Relaxed structures: MgZnO2

One point defect at a time was put into MgZnO2: O vacancy (site 6 of 6); Mg vacancy (site 1 of 3). The perfect cell has 36 atoms. Its lattice was held, and the atoms relaxed.

A neutral O vacancy (site 6 of 6) in MgZnO2 (P3m1), 36-atom cell, relaxed in PBEsol (VASP):
{"group": "P31m", "cell": {"a": 5.655, "c": 15.417}, "sites": [["Mg", "1a", 0, 0, 0.0017], ["Mg", "2b", "1/3", "2/3", 0.009], ["Mg", "3c", 0, 0.3299, 0.4986], ["Mg", "3c", 0, 0.3358, 0.837], ["O", "1a", 0, 0, 0.5384], ["O", "1a", 0, 0, 0.8736], ["O", "2b", "1/3", "2/3", 0.202], ["O", "2b", "1/3", "2/3", 0.5349], ["O", "2b", "1/3", "2/3", 0.8784], ["O", "3c", 0, 0.3246, 0.3684], ["O", "3c", 0, 0.3275, 0.0432], ["O", "3c", 0, 0.3354, 0.707], ["Zn", "1a", 0, 0, 0.3135], ["Zn", "1a", 0, 0, 0.6672], ["Zn", "2b", "1/3", "2/3", 0.3315], ["Zn", "2b", "1/3", "2/3", 0.6645], ["Zn", "3c", 0, 0.3021, 0.1719]]}

A neutral Mg vacancy (site 1 of 3) in MgZnO2 (P3m1), 36-atom cell, spin-polarized, relaxed in PBEsol (VASP):
{"group": "P31m", "cell": {"a": 5.655, "c": 15.417}, "sites": [["Mg", "1a", 0, 0, 0.509], ["Mg", "2b", "1/3", "2/3", 0.5004], ["Mg", "2b", "1/3", "2/3", 0.8294], ["Mg", "3c", 0, 0.6659, 0.0033], ["O", "1a", 0, 0, 0.0395], ["O", "1a", 0, 0, 0.3775], ["O", "1a", 0, 0, 0.6834], ["O", "2b", "1/3", "2/3", 0.0436], ["O", "2b", "1/3", "2/3", 0.3717], ["O", "2b", "1/3", "2/3", 0.7011], ["O", "3c", 0, 0.6139, 0.8789], ["O", "3c", 0, 0.6606, 0.5347], ["O", "3c", 0, 0.6688, 0.2081], ["Zn", "1a", 0, 0, 0.1662], ["Zn", "2b", "1/3", "2/3", 0.1695], ["Zn", "3c", 0, 0.6662, 0.664], ["Zn", "3c", 0, 0.6704, 0.3362]]}
